Computed properties of SrPd2GaSi (P4/nmm)

The starting structure is a calculated one from the Open Quantum Materials Database.

We optimised the atoms and lattice with plane-wave r2SCAN in our DFT code, keeping the symmetry. We then ran the hybrid HSE06 (our DFT code) on the result. For comparison we relaxed it with PBEsol (our DFT code) and the machine-learned potential PET-MAD-S 1.6.

Computing times, on virtual CPUs of a shared AMD EPYC server
Method | k-points | One run
r2SCAN (our DFT code) | 8×8×3 | 40 s on 1 CPU
r2SCAN (VASP) | 8×8×3 | not given
PBEsol (our DFT code) | 8×8×3 | 22 s on 1 CPU
r2SCAN (our DFT code, second run) | 8×8×3 | 28 s on 1 CPU
OFR2 (VASP) | 8×8×3 | not given
HSE06 (our DFT code) | 8×8×3 | 2.2 min on 6 CPUs
HSE03 (our DFT code) | 8×8×3 | 59 s on 6 CPUs
PET-MAD-S 1.6 | n/a | under 1 s on 1 CPU
One run is the wall time to compute the 10-atom cell from scratch, at fixed geometry with those k-points, plus any analysis of its bands, orbitals and charges, which differs between methods.

HSE06 tends to make a metal's bands too wide and its moments too large, so a GGA is often nearer to measurement. The density of states is a broadened average over interpolated bands, and can be 20% or more from the value at the Fermi level itself.

The crystal is tetragonal (P4/nmm). Its primitive cell in fractional coordinates:
a, b, c = 4.356, 4.356, 10.098 Å; α, β, γ = 90°, 90°, 90°
Si 0.5 0 0.8837
Si 0 0.5 0.1163
Ga 0 0 0.5
Ga 0.5 0.5 0.5
Sr 0.5 0 0.2473
Sr 0 0.5 0.7527
Pd 0 0 0
Pd 0.5 0.5 0
Pd 0.5 0 0.6408
Pd 0 0.5 0.3592

Property | r2SCAN | HSE06 | PBEsol | PET-MAD-S 1.6
Formation energy (eV/atom) | −0.767 | n/a | −0.767 | −0.781
Volume per atom (Å³) | 19.16 | n/a | 18.71 | 19.20
Bulk modulus (GPa) | n/a | n/a | 100 | 94
Density of states at E_F (states/eV per atom) | 0.56 | 0.50 | 0.60 | n/a
Highest phonon at Γ (cm⁻¹) | n/a | n/a | 315 | 305

It has no band gap in r2SCAN. It has none in HSE06 or HSE03 either.

At 0 K, PBEsol finds no imaginary vibration at the zone centre.